IrCo2NiAl4 (Pmmm)

The starting structure is that of CoNiAl2 (P4/mmm), with half of the Ni replaced by Ir in one ordered arrangement.

How was it computed?
We optimised the atoms and lattice with plane-wave PBEsol in VASP, keeping the symmetry. We then ran TPSS (VASP) on the result. For comparison we relaxed it with the machine-learned potential MACE-MPA-0.

Computing times, on virtual CPUs of a shared server
Method | k-points | One run
PBEsol (VASP) | 13×7×7 | 2.9 min on 6 CPUs
TPSS (VASP) | 13×7×7 | 6.6 min on 8 CPUs
MACE-MPA-0 | n/a | under 1 s on 1 CPU
One run is the wall time to compute the 8-atom cell from scratch, at fixed geometry with those k-points, plus any analysis of its bands, orbitals and charges, which differs between methods.

The density of states is a broadened average over interpolated bands, and can be 20% or more from the value at the Fermi level itself. The spins were started parallel, and another order may lie lower.

What does the calculation predict?
Property | Method and value
Formation energy (eV/atom) | PBEsol gives −0.708, MACE-MPA-0 gives −0.696
Bulk modulus (GPa) | MACE-MPA-0 gives 199
Density of states within 0.4 eV of E_F (states/eV per atom) | PBEsol gives 0.45, TPSS gives 0.38

What is known of its stability?
At 0 K, MACE-MPA-0 finds no imaginary vibration in a supercell of 16 atoms.

Where are the atoms?
{"space_group": "Pmmm (No. 47)", "abc_angstrom": [2.888, 5.734, 5.789], "angles": [90, 90, 90], "sites": [["Al", "4u", 0, 0.244, 0.2386], ["Co", "1b", 0.5, 0, 0], ["Co", "1f", 0.5, 0.5, 0], ["Ni", "1d", 0.5, 0, 0.5], ["Ir", "1h", 0.5, 0.5, 0.5]]}